Trigonal Ca3LaAl8 from first principles

The starting structure is a calculated one from the Alexandria database (agm003587455).

Method
Structure relaxed by r2SCAN in our DFT code. Relaxed separately: PBEsol (our DFT code), the machine-learned potential MACE-MPA-0 and the hybrid HSE06 (our DFT code).

Computing times, on virtual CPUs of a shared AMD EPYC server
Method | k-points | One run
r2SCAN (our DFT code) | 7×7×7 | 96 s on 1 CPU
r2SCAN (VASP) | 7×7×7 | not given
PBEsol (our DFT code) | 7×7×7 | 51 s on 1 CPU
r2SCAN+SOC (our DFT code) | 7×7×7 | 69 s on 4 CPUs
OFR2 (VASP) | 7×7×7 | not given
HSE06 (our DFT code) | 7×7×7 | 84 s on 8 CPUs
MACE-MPA-0 | n/a | under 1 s on 1 CPU
One run is the wall time to compute the 12-atom cell from scratch, at fixed geometry with those k-points, plus any analysis of its bands, orbitals and charges, which differs between methods.

HSE06 tends to make a metal's bands too wide and its moments too large, so a GGA is often nearer to measurement. The density of states is a broadened average over interpolated bands, and can be 20% or more from the value at the Fermi level itself. The k-mesh alone can make changes of about 3% in the density of states, so its trend here is hardly resolved.

Structure
The crystal is trigonal (R3m). Its primitive cell in extended XYZ format, in Å:
12
Lattice="2.8401 -4.9192 0 -5.6802 0 0 0 3.2794 -9.2481" pbc="T T T"
Al 0 0 -8.665
Al -2.84 -1.64 -4.034
Al 1.423 -0.821 -6.34
Al -1.423 -0.821 -6.34
Al 0 1.643 -6.34
Al -1.424 -2.457 -1.738
Al 1.424 -2.457 -1.738
Al -2.84 -0.005 -1.738
Ca 0 0 -0.017
Ca 0 0 -3.457
Ca 0 -3.279 -4.595
La -2.84 1.64 -8.085

Properties
Method | Formation energy (eV/atom) | Bulk modulus (GPa) | Density of states within 0.4 eV of E_F (states/eV per atom) | Shear modulus (GPa)
r2SCAN | −0.408 | n/a | 0.49 | n/a
PBEsol | −0.382 | 62 | 0.53 | 43
MACE-MPA-0 | −0.381 | 60 | n/a | 41
HSE06 | −0.389 | 61 | 0.43 | 42

Stability
At 0 K, PBEsol finds no imaginary vibration at the zone centre.